Relaxed structures: Si3N4

Hydrostatic pressure was applied to Si3N4. The atoms and the lattice relaxed at each pressure.

Si3N4 (I-43d), at 5 GPa, relaxed in PBE (VASP):
{"group": "I-43d", "cell": {"a": 6.447}, "sites": [["N", "16c", 0.0306, 0.4694, 0.5306], ["Si", "12a", 0, 0.25, 0.375]]}

Si3N4 (I-43d), at 10 GPa, relaxed in PBE (VASP):
{"group": "I-43d", "cell": {"a": 6.408}, "sites": [["N", "16c", 0.0298, 0.4702, 0.5298], ["Si", "12a", 0, 0.25, 0.375]]}

Si3N4 (I-43d), at 15 GPa, relaxed in PBE (VASP):
{"group": "I-43d", "cell": {"a": 6.372}, "sites": [["N", "16c", 0.029, 0.471, 0.529], ["Si", "12a", 0, 0.25, 0.375]]}

Si3N4 (I-43d), at 20 GPa, relaxed in PBE (VASP):
{"group": "I-43d", "cell": {"a": 6.338}, "sites": [["N", "16c", 0.0281, 0.4719, 0.5281], ["Si", "12a", 0, 0.25, 0.375]]}
